Relaxed structures: CoCl2

In a sheet of CoCl2, every Cl atom was replaced by Br or I. Each began in the structure of CoCl2, and the atoms and the in-plane lattice relaxed within its symmetry.

A sheet of CoCl2, spin-polarized, relaxed in r2SCAN (VASP):
3
Lattice="3.5368 0 0 -1.7684 3.063 0 0 0 15.6832" pbc="T T F"
Cl 0 2.042 6.517
Co 0 0 7.842
Cl 1.768 1.021 9.166

A sheet of CoCl2, spin-polarized, relaxed in LDA (VASP):
3
Lattice="3.3534 0 0 -1.6767 2.9041 0 0 0 15.6832" pbc="T T F"
Cl 0 1.936 6.506
Co 0 0 7.842
Cl 1.677 0.968 9.178

A sheet of CoCl2, spin-polarized, relaxed in LAK (VASP):
3
Lattice="3.5932 0 0 -1.7966 3.1118 0 0 0 15.6832" pbc="T T F"
Cl 0 2.075 6.51
Co 0 0 7.842
Cl 1.797 1.037 9.173

A sheet of CoBr2, spin-polarized, relaxed in r2SCAN (VASP):
3
Lattice="3.74 0 0 -1.87 3.2389 0 0 0 15.856" pbc="T T F"
Br 0 2.159 6.503
Co 0 0 7.928
Br 1.87 1.08 9.353

A sheet of CoBr2, spin-polarized, relaxed in LDA (VASP) (doubtful):
3
Lattice="3.4905 0 0 -1.7453 3.0229 0 0 0 15.856" pbc="T T F"
Br 0 2.015 6.613
Co 0 0 7.928
Br 1.745 1.008 9.243

A sheet of CoBr2, spin-polarized, relaxed in LAK (VASP):
3
Lattice="3.802 0 0 -1.901 3.2926 0 0 0 15.856" pbc="T T F"
Br 0 2.195 6.488
Co 0 0 7.928
Br 1.901 1.098 9.368

A sheet of CoBr2, held on the lattice of CoCl2, spin-polarized, relaxed in r2SCAN (VASP):
3
Lattice="3.5372 0 0 -1.7686 3.0633 0 0 0 15.6832" pbc="T T F"
Br 0 2.042 6.333
Co 0 0 7.842
Br 1.769 1.021 9.35

A sheet of CoBr2, held on the lattice of CoCl2, spin-polarized, relaxed in LDA (VASP) (doubtful):
3
Lattice="3.3533 0 0 -1.6767 2.9041 0 0 0 15.6832" pbc="T T F"
Br 0 1.936 6.462
Co 0 0 7.842
Br 1.677 0.968 9.221
